Crystal record: V3W2C2N3 (R3m)

V3W2C2N3 was derived from Ti3Cr2C2N3 (R3m; itself made from TiN by substitution) by replacing Ti by V, then replacing Cr by W.

Method
Structure relaxed by r2SCAN in the program VASP. Also run on that structure: N12 (VASP). Relaxed separately: PBEsol (VASP) and the machine-learned potential SevenNet-l3i5.

Computing times, on virtual CPUs of a shared Intel Xeon server
Method | k-points | One run
r2SCAN (VASP) | 12×12×12 | not given
PBEsol (VASP) | 12×12×12 | not given
N12 (VASP) | 12×12×12 | not given
rSCAN (VASP) | 12×12×12 | not given
SevenNet-l3i5 | n/a | 1.4 s on 1 CPU
PBEsol+DMFT (w2dynamics) | 14×14×14 | 19 min on 16 CPUs
One run is the wall time to compute the 10-atom cell from scratch, at fixed geometry with those k-points, plus any analysis of its bands, orbitals and charges, which differs between methods. DMFT's k-points and times are for primitive cells, which can have fewer atoms, and one run covers its bands and all the iterations of its loop.

A machine-learned potential finds that this structure, once disturbed, distorts and gains at least 129 meV per atom. The formation energy's elemental references include diamond-cubic C. N12 is a nonseparable gradient functional of the Minnesota family, fitted to molecules and solids. The density of states is a broadened average over interpolated bands, and can be 20% or more from the value at the Fermi level itself. A review of the runs doubts the density of states from r2SCAN (VASP) and rSCAN (VASP), as the average over energy may be far from the value at the Fermi level itself, and can even change the other way.

Structure
The crystal is trigonal (R3m). Its primitive cell in extended XYZ format, in Å:
10
Lattice="1.4705 2.5469 0 -1.4705 2.5469 0 0 -1.6979 12.6144" pbc="T T T"
C 0 3.396 8.616
C 0 1.698 6.227
N 0 0 11.38
N 0 0 3.83
N 0 3.396 1.486
V 0 0 7.464
V 0 3.396 5.003
V 0 1.698 2.794
W 0 0 0.151
W 0 1.698 9.813

Properties
Property | r2SCAN | PBEsol | SevenNet-l3i5 | N12
Formation energy (eV/atom) | −0.478 | −0.518 | −0.404 | n/a
Volume per atom (Å³) | 9.45 | 9.26 | 9.47 | n/a
Density of states at E_F (states/eV per atom) | 0.59 | 0.63 | n/a | 0.66

It has no band gap in r2SCAN, and the states at the Fermi level are mainly V d and W d. Dynamical mean-field theory (PBEsol+DMFT in w2dynamics; U = 5.8 eV and J = 0.64 eV on V d; a static U of 6 eV on N p) describes the paramagnet at 600 K. Such results depend on U and J, and some true Mott insulators stay metals. The paramagnet is a Fermi liquid. It has a mass enhancement of 1.4 and unscreened d moments of up to 0.8 μB. These are doubtful, since the loop parted the V sites' d counts by 0.3 electrons, which may be an artefact of its fixed density.

Stability
At 0 K, SevenNet-l3i5 finds it unstable, with imaginary vibration at the zone centre (down to 245i cm⁻¹).